Relaxed structures: TiFeIrGa

In TiFeIrGa, one Ir atom in 8 was replaced by Ru, Pd or Pt. All runs used one cell of 32 atoms, in which the atoms and the lattice relaxed.

Ru substituting for Ir in TiFeIrGa (F-43m), 1 in 8, relaxed in r2SCAN:
{"group": "F-43m", "cell": {"a": 11.904}, "sites": [["Fe", "4c", 0.25, 0.25, 0.25], ["Fe", "4d", 0.25, 0.25, 0.75], ["Fe", "24f", 0, 0, 0.2507], ["Ga", "16e", 0.124, 0.124, 0.876], ["Ga", "16e", 0.1252, 0.1252, 0.3748], ["Ir", "4b", 0, 0, 0.5], ["Ir", "24g", 0.0001, 0.25, 0.75], ["Ru", "4a", 0, 0, 0], ["Ti", "16e", 0.1238, 0.1238, 0.1238], ["Ti", "16e", 0.125, 0.125, 0.625]]}

Ru substituting for Ir in TiFeIrGa (F-43m), 1 in 8, relaxed in PBEsol:
{"group": "F-43m", "cell": {"a": 11.849}, "sites": [["Fe", "4c", 0.25, 0.25, 0.25], ["Fe", "4d", 0.25, 0.25, 0.75], ["Fe", "24f", 0, 0, 0.2507], ["Ga", "16e", 0.124, 0.124, 0.876], ["Ga", "16e", 0.1252, 0.1252, 0.3748], ["Ir", "4b", 0, 0, 0.5], ["Ir", "24g", 0.0001, 0.25, 0.75], ["Ru", "4a", 0, 0, 0], ["Ti", "16e", 0.1238, 0.1238, 0.1238], ["Ti", "16e", 0.1251, 0.1251, 0.6251]]}

Pd substituting for Ir in TiFeIrGa (F-43m), 1 in 8, spin-polarized, relaxed in r2SCAN (doubtful):
{"group": "F-43m", "cell": {"a": 11.937}, "sites": [["Fe", "4c", 0.25, 0.25, 0.25], ["Fe", "4d", 0.25, 0.25, 0.75], ["Fe", "24f", 0, 0, 0.2503], ["Ga", "16e", 0.1243, 0.1243, 0.3757], ["Ga", "16e", 0.1248, 0.1248, 0.8752], ["Ir", "4b", 0, 0, 0.5], ["Ir", "24g", 0.0001, 0.25, 0.25], ["Pd", "4a", 0, 0, 0], ["Ti", "16e", 0.1247, 0.1247, 0.6247], ["Ti", "16e", 0.1259, 0.1259, 0.1259]]}

Pd substituting for Ir in TiFeIrGa (F-43m), 1 in 8, spin-polarized, relaxed in PBEsol:
{"group": "F-43m", "cell": {"a": 11.866}, "sites": [["Fe", "4c", 0.25, 0.25, 0.25], ["Fe", "4d", 0.25, 0.25, 0.75], ["Fe", "24f", 0, 0, 0.2504], ["Ga", "16e", 0.1245, 0.1245, 0.3755], ["Ga", "16e", 0.1247, 0.1247, 0.8753], ["Ir", "4b", 0, 0, 0.5], ["Ir", "24g", 0, 0.25, 0.75], ["Pd", "4a", 0, 0, 0], ["Ti", "16e", 0.1248, 0.1248, 0.6248], ["Ti", "16e", 0.126, 0.126, 0.126]]}

Pt substituting for Ir in TiFeIrGa (F-43m), 1 in 8, spin-polarized, relaxed in r2SCAN (doubtful):
{"group": "F-43m", "cell": {"a": 11.943}, "sites": [["Fe", "4c", 0.25, 0.25, 0.25], ["Fe", "4d", 0.25, 0.25, 0.75], ["Fe", "24f", 0, 0, 0.2499], ["Ga", "16e", 0.1244, 0.1244, 0.3756], ["Ga", "16e", 0.1257, 0.1257, 0.8743], ["Ir", "4b", 0, 0, 0.5], ["Ir", "24g", 0.0003, 0.25, 0.25], ["Pt", "4a", 0, 0, 0], ["Ti", "16e", 0.1245, 0.1245, 0.6245], ["Ti", "16e", 0.126, 0.126, 0.126]]}

Pt substituting for Ir in TiFeIrGa (F-43m), 1 in 8, spin-polarized, relaxed in PBEsol:
{"group": "F-43m", "cell": {"a": 11.873}, "sites": [["Fe", "4c", 0.25, 0.25, 0.25], ["Fe", "4d", 0.25, 0.25, 0.75], ["Fe", "24f", 0, 0, 0.2498], ["Ga", "16e", 0.1246, 0.1246, 0.3754], ["Ga", "16e", 0.1257, 0.1257, 0.8743], ["Ir", "4b", 0, 0, 0.5], ["Ir", "24g", 0.0001, 0.25, 0.25], ["Pt", "4a", 0, 0, 0], ["Ti", "16e", 0.1248, 0.1248, 0.6248], ["Ti", "16e", 0.1262, 0.1262, 0.1262]]}
